Computed properties of SrGeSeO6 (P312)

SrGeSeO6 was derived from SrGeTeO6 (P312) by replacing Te by Se.

Method
Structure relaxed by r2SCAN in our DFT code. Also run on that structure: G0W0@r2SCAN (VASP). Relaxed separately: PBEsol (our DFT code) and the machine-learned potential SevenNet-l3i5.

Computing times, on virtual CPUs of a shared Intel Xeon server
Method | k-points | One run
r2SCAN (our DFT code) | 6×6×5 | 39 s on 1 CPU
PBEsol (our DFT code) | 6×6×5 | 34 s on 1 CPU
r2SCAN+D3(BJ)-ATM (our DFT code) | 6×6×5 | 25 s on 1 CPU
rMGGAC (VASP) | 6×6×5 | not given
HSE06 (VASP) | 4×4×3 | not given
DD-r2SCANH (our DFT code) | 4×4×3 | 1.9 min on 1 CPU
G0W0@r2SCAN (VASP) | 4×4×3 | not given
evGW0@r2SCAN (VASP) | 3×3×2 | not given
G0W0+BSE (VASP) | 6×6×5 | not given
SevenNet-l3i5 | n/a | under 1 s on 1 CPU
One run is the wall time to compute the 9-atom cell from scratch, at fixed geometry with those k-points, plus any analysis of its bands, orbitals and charges, which differs between methods. One run of DD-r2SCANH (our DFT code) leaves out the run for its permittivity. The time of a method with +BSE in its name includes its semilocal bands and screening, but not the run whose gap it borrows.

The G0W0@r2SCAN gap is rough, as its basis and k-mesh aren't fully converged.

Structure
The crystal is trigonal (P312). Its primitive cell in POSCAR format:
SrGeSeO6
1.0
4.9028 0 0
-2.4514 4.2459 0
0 0 5.4427
O Ge Sr Se
6 1 1 1
Direct
0.987 0.3752 0.6908
0.6248 0.6117 0.6908
0.3883 0.013 0.6908
0.6248 0.013 0.3092
0.3883 0.3752 0.3092
0.987 0.6117 0.3092
0.3333 0.6667 0.5
0 0 0
0.6667 0.3333 0.5

Sr has 6 O at 2.52 Å; Ge has 6 O at 1.89 Å; Se has 6 O at 1.81 Å.

Properties
Property | r2SCAN | G0W0@r2SCAN | PBEsol | SevenNet-l3i5
Band gap (eV) | 3.52 | 5.60 | 2.82 | n/a
Formation energy (eV/atom) | −1.733 | n/a | −1.695 | −1.597
Volume per atom (Å³) | 12.59 | n/a | 12.58 | 13.11
Mean static permittivity | 9.6 | n/a | 10.4 | n/a
Bulk modulus (GPa) | n/a | n/a | 115 | 103
Harmonic-mean electron mass (m_e) | 0.573 | n/a | 0.554 | n/a

In r2SCAN the gap is indirect; the valence edge is mainly O p; the conduction edge is mainly O p and Se s. The self-consistent evGW0@r2SCAN in the program VASP gives a band gap of 5.93 eV. Excitons were added by the Bethe-Salpeter equation (G0W0+BSE, in VASP), on r2SCAN bands moved rigidly to the gap of G0W0@r2SCAN. In tests, such excitons' binding energies lay 10 to 90% above those of published calculations. The ions are held still. In a polar crystal their screening weakens the real binding, at times severalfold if it is well under 1 eV. The equation's k-mesh and limited bands can put its refractive index 5% off, or 10% near the absorption edge. Too narrow a borrowed gap puts the excitons too low by as much, and an index too high. In G0W0+BSE, the lowest direct exciton's binding energy is 1.52 eV, the lowest bright exciton's energy is 4.96 eV and the mean refractive index at 589 nm is 1.83. The binding energy counts from the smallest direct gap, and that exciton is dark or weak. The cohesive energies that follow leave out zero-point motion and spin-orbit coupling. Auxiliary-field quantum Monte Carlo (AFQMC, in our DFT code with VASP) gives a cohesive energy of 4.53 ± 0.08 eV/atom at the r2SCAN geometry, while PBEsol gives 4.94, r2SCAN gives 4.52, Hartree-Fock gives 2.24 and the RPA on Hartree-Fock's orbitals gives 4.02.

Stability
At 0 K, r2SCAN finds no imaginary vibration at the zone centre.